Computed properties of Au6In2Sb (C2/m)

Au6In2Sb was modelled from Au6In2Sn (C2/m) by replacing Sn by Ag, then replacing Ag by Sb.

How was it computed?
The DFT code relaxed the cell in PBEsol, with the DFT code's soft PAW datasets, plane waves to 420 eV, Gaussian smearing of 0.1 eV. A copy was also relaxed with the hybrid HSE06, the machine-learned potential SevenNet-l3i5 and r2SCAN.

Computing times, on virtual CPUs of a shared AMD EPYC server
Method | k-points | One run
PBEsol | 8×8×8 | 2.4 min on 1 CPU
r2SCAN | 8×8×8 | 88 s on 2 CPUs
HSE06 | 8×8×8 | 67 s on 16 CPUs
SevenNet-l3i5 | n/a | under 1 s on 1 CPU
One run is the wall time to compute the 9-atom cell from scratch, at fixed geometry with those k-points, plus any analysis of its bands, orbitals and charges, which differs between methods.

A machine-learned potential finds that this structure, once disturbed, distorts and gains at least 9 meV per atom. HSE06 tends to make a metal's bands too wide and its moments too large, so a GGA is often nearer to measurement. The density of states is a broadened average over interpolated bands, and can be 20% or more from the value at the Fermi level itself.

What does the calculation predict?
Property | PBEsol | HSE06 | SevenNet-l3i5 | r2SCAN
Formation energy (eV/atom) | −0.070 | −0.068 | −0.087 | −0.071
Volume per atom (Å³) | 19.13 | 19.79 | 20.41 | 20.30
Density of states at E_F (states/eV per atom) | 0.35 | 0.30 | n/a | 0.30
Highest phonon at Γ (cm⁻¹) | 149 | n/a | 141 | 147

It has no band gap in PBEsol. It has none in HSE06 either.

What is known of its stability?
At 0 K, PBEsol finds no imaginary vibration at the zone centre, though r2SCAN finds it unstable, with imaginary vibration at the zone centre (down to 45i cm⁻¹).

Where are the atoms?
The crystal is monoclinic (C2/m). Its primitive cell in fractional coordinates:
a, b, c = 4.953, 4.954, 8.254 Å; α, β, γ = 72.54°, 97.82°, 116.95°
In 0 0.6657 0.6686
In 0 0.3343 0.3314
Sb 0.5 0 0
Au 0.8321 0.665 0
Au 0.1679 0.335 0
Au 0.6688 0.6625 0.3378
Au 0.3312 0.3375 0.6622
Au 0.3312 0.9997 0.3378
Au 0.6688 0.0003 0.6622